Relaxed structures: TiOBr

In TiOBr, every Ti atom was replaced by Mn, Co or Ni. Each began in the structure of TiOBr, and the atoms and the lattice relaxed within its symmetry.

TiOBr (Pmmn), relaxed in r2SCAN+rVV10 (our DFT code):
{"group": "Pmmn", "origin": 2, "cell": {"a": 3.363, "b": 4.007, "c": 7.956}, "sites": [["Br", "2b", 0.25, 0.75, 0.3244], ["O", "2b", 0.25, 0.75, 0.9315], ["Ti", "2a", 0.25, 0.25, 0.9206]]}

TiOBr (Pmmn), relaxed in rVV10 (our DFT code):
{"group": "Pmmn", "origin": 2, "cell": {"a": 3.4, "b": 4.047, "c": 7.969}, "sites": [["Br", "2b", 0.25, 0.75, 0.3302], ["O", "2b", 0.25, 0.75, 0.9308], ["Ti", "2a", 0.25, 0.25, 0.9177]]}

TiOBr (Pmmn), relaxed in BEEF-vdW (VASP):
{"group": "Pmmn", "origin": 2, "cell": {"a": 3.406, "b": 4.062, "c": 8.484}, "sites": [["Br", "2b", 0.25, 0.75, 0.309], ["O", "2b", 0.25, 0.75, 0.9364], ["Ti", "2a", 0.25, 0.25, 0.9233]]}

TiOBr (Pmmn), relaxed in LDA (CP2K):
{"group": "Pmmn", "origin": 2, "cell": {"a": 3.31, "b": 3.956, "c": 7.743}, "sites": [["Br", "2b", 0.25, 0.75, 0.329], ["O", "2b", 0.25, 0.75, 0.9281], ["Ti", "2a", 0.25, 0.25, 0.9201]]}

MnOBr (Pmmn), spin-polarized, unstable to distortion according to a learned potential, relaxed in rVV10 (our DFT code):
{"group": "Pmmn", "origin": 2, "cell": {"a": 3.462, "b": 3.786, "c": 8.269}, "sites": [["Br", "2b", 0.25, 0.75, 0.3332], ["Mn", "2a", 0.25, 0.25, 0.8929], ["O", "2b", 0.25, 0.75, 0.9514]]}

MnOBr (Pmmn), spin-polarized, unstable to distortion according to a learned potential, relaxed in BEEF-vdW (VASP):
{"group": "Pmmn", "origin": 2, "cell": {"a": 3.461, "b": 3.831, "c": 8.832}, "sites": [["Br", "2b", 0.25, 0.75, 0.3127], ["Mn", "2a", 0.25, 0.25, 0.9004], ["O", "2b", 0.25, 0.75, 0.9556]]}

MnOBr (Pmmn), spin-polarized, unstable to distortion according to a learned potential, relaxed in LDA (CP2K):
{"group": "Pmmn", "origin": 2, "cell": {"a": 3.355, "b": 3.732, "c": 8.041}, "sites": [["Br", "2b", 0.25, 0.75, 0.3326], ["Mn", "2a", 0.25, 0.25, 0.8956], ["O", "2b", 0.25, 0.75, 0.9527]]}

CoOBr (Pmmn), unstable to distortion according to a learned potential, relaxed in r2SCAN+rVV10 (our DFT code):
{"group": "Pmmn", "origin": 2, "cell": {"a": 3.131, "b": 3.71, "c": 7.95}, "sites": [["Br", "2b", 0.25, 0.75, 0.3176], ["Co", "2a", 0.25, 0.25, 0.8999], ["O", "2b", 0.25, 0.75, 0.9476]]}

CoOBr (Pmmn), unstable to distortion according to a learned potential, relaxed in rVV10 (our DFT code):
{"group": "Pmmn", "origin": 2, "cell": {"a": 3.201, "b": 3.748, "c": 7.961}, "sites": [["Br", "2b", 0.25, 0.75, 0.3244], ["Co", "2a", 0.25, 0.25, 0.8959], ["O", "2b", 0.25, 0.75, 0.9495]]}

CoOBr (Pmmn), unstable to distortion according to a learned potential, relaxed in BEEF-vdW (VASP):
{"group": "Pmmn", "origin": 2, "cell": {"a": 3.197, "b": 3.772, "c": 8.504}, "sites": [["Br", "2b", 0.25, 0.75, 0.3032], ["Co", "2a", 0.25, 0.25, 0.9029], ["O", "2b", 0.25, 0.75, 0.9528]]}

CoOBr (Pmmn), unstable to distortion according to a learned potential, relaxed in LDA (CP2K):
{"group": "Pmmn", "origin": 2, "cell": {"a": 3.109, "b": 3.64, "c": 7.792}, "sites": [["Br", "2b", 0.25, 0.75, 0.3232], ["Co", "2a", 0.25, 0.25, 0.8969], ["O", "2b", 0.25, 0.75, 0.9505]]}

NiOBr (Pmmn), spin-polarized, relaxed in rVV10 (our DFT code):
{"group": "Pmmn", "origin": 2, "cell": {"a": 3.269, "b": 3.761, "c": 8.028}, "sites": [["Br", "2b", 0.25, 0.75, 0.329], ["Ni", "2a", 0.25, 0.25, 0.8949], ["O", "2b", 0.25, 0.75, 0.9497]]}

NiOBr (Pmmn), spin-polarized, relaxed in BEEF-vdW (VASP):
{"group": "Pmmn", "origin": 2, "cell": {"a": 3.257, "b": 3.802, "c": 8.607}, "sites": [["Br", "2b", 0.25, 0.75, 0.3072], ["Ni", "2a", 0.25, 0.25, 0.9024], ["O", "2b", 0.25, 0.75, 0.9533]]}

NiOBr (Pmmn), spin-polarized, relaxed in LDA (CP2K) (doubtful):
{"group": "Pmmn", "origin": 2, "cell": {"a": 3.168, "b": 3.648, "c": 7.76}, "sites": [["Br", "2b", 0.25, 0.75, 0.3284], ["Ni", "2a", 0.25, 0.25, 0.8947], ["O", "2b", 0.25, 0.75, 0.9489]]}

NiOBr (Pmmn), held on the lattice of TiOBr, spin-polarized, relaxed in r2SCAN+rVV10 (our DFT code):
{"group": "Pmmn", "origin": 2, "cell": {"a": 3.363, "b": 4.007, "c": 7.956}, "sites": [["Br", "2b", 0.25, 0.75, 0.314], ["Ni", "2a", 0.25, 0.25, 0.9047], ["O", "2b", 0.25, 0.75, 0.9507]]}

NiOBr (Pmmn), held on the lattice of TiOBr, spin-polarized, relaxed in rVV10 (our DFT code):
{"group": "Pmmn", "origin": 2, "cell": {"a": 3.4, "b": 4.047, "c": 7.969}, "sites": [["Br", "2b", 0.25, 0.75, 0.3198], ["Ni", "2a", 0.25, 0.25, 0.9007], ["O", "2b", 0.25, 0.75, 0.9519]]}

NiOBr (Pmmn), held on the lattice of TiOBr, spin-polarized, relaxed in BEEF-vdW (VASP):
{"group": "Pmmn", "origin": 2, "cell": {"a": 3.406, "b": 4.062, "c": 8.488}, "sites": [["Br", "2b", 0.25, 0.75, 0.2994], ["Ni", "2a", 0.25, 0.25, 0.9068], ["O", "2b", 0.25, 0.75, 0.955]]}
